Relaxed structures: Hf5C2N3

In Hf5C2N3, one N atom in 9 (site 2 of 2) was replaced by O, P or S. All runs used one cell of 30 atoms, in which the atoms and the lattice relaxed.

Hf5C2N3 (C2/m), relaxed in PBE:
{"group": "C2/m", "cell": {"a": 5.635, "b": 3.251, "c": 13.362, "beta": 98.16}, "sites": [["C", "4i", 0.0998, 0.5, 0.7995], ["Hf", "2d", 0, 0.5, 0.5], ["Hf", "4i", 0.1, 0, 0.2993], ["Hf", "4i", 0.2006, 0.5, 0.1026], ["N", "2a", 0, 0, 0], ["N", "4i", 0.1987, 0, 0.5962]]}

O substituting for N (site 2 of 2) in Hf5C2N3 (C2/m), 1 in 9, relaxed in PBE:
{"group": "C2/m", "cell": {"a": 5.637, "b": 9.759, "c": 13.38, "beta": 98.12}, "sites": [["C", "4i", 0.1008, 0.5, 0.7998], ["C", "8j", 0.0995, 0.1664, 0.7999], ["Hf", "2d", 0, 0.5, 0.5], ["Hf", "4h", 0, 0.1661, 0.5], ["Hf", "4i", 0.0995, 0, 0.298], ["Hf", "4i", 0.1917, 0.5, 0.1054], ["Hf", "8j", 0.1002, 0.3334, 0.3001], ["Hf", "8j", 0.2067, 0.1715, 0.1055], ["N", "4g", 0, 0.3332, 0], ["N", "4i", 0.1985, 0, 0.5957], ["N", "8j", 0.1984, 0.3333, 0.5952], ["O", "2a", 0, 0, 0]]}

P substituting for N (site 2 of 2) in Hf5C2N3 (C2/m), 1 in 9, relaxed in PBE:
{"group": "C2/m", "cell": {"a": 5.693, "b": 9.854, "c": 13.522, "beta": 98.12}, "sites": [["C", "4i", 0.1011, 0.5, 0.794], ["C", "8j", 0.0965, 0.1651, 0.794], ["Hf", "2d", 0, 0.5, 0.5], ["Hf", "4h", 0, 0.1661, 0.5], ["Hf", "4i", 0.1008, 0, 0.302], ["Hf", "4i", 0.1849, 0.5, 0.1095], ["Hf", "8j", 0.1013, 0.3333, 0.303], ["Hf", "8j", 0.2118, 0.1757, 0.1096], ["N", "4g", 0, 0.3333, 0], ["N", "4i", 0.1988, 0, 0.5941], ["N", "8j", 0.1977, 0.3332, 0.594], ["P", "2a", 0, 0, 0]]}

S substituting for N (site 2 of 2) in Hf5C2N3 (C2/m), 1 in 9, relaxed in PBE:
{"group": "C2/m", "cell": {"a": 5.686, "b": 9.844, "c": 13.525, "beta": 98.1}, "sites": [["C", "4i", 0.103, 0.5, 0.7948], ["C", "8j", 0.0959, 0.1643, 0.7948], ["Hf", "2d", 0, 0.5, 0.5], ["Hf", "4h", 0, 0.1657, 0.5], ["Hf", "4i", 0.1004, 0, 0.301], ["Hf", "4i", 0.1821, 0.5, 0.1114], ["Hf", "8j", 0.1012, 0.3334, 0.3032], ["Hf", "8j", 0.2145, 0.1775, 0.1114], ["N", "4g", 0, 0.3333, 0], ["N", "4i", 0.1984, 0, 0.5939], ["N", "8j", 0.1976, 0.3331, 0.5933], ["S", "2a", 0, 0, 0]]}
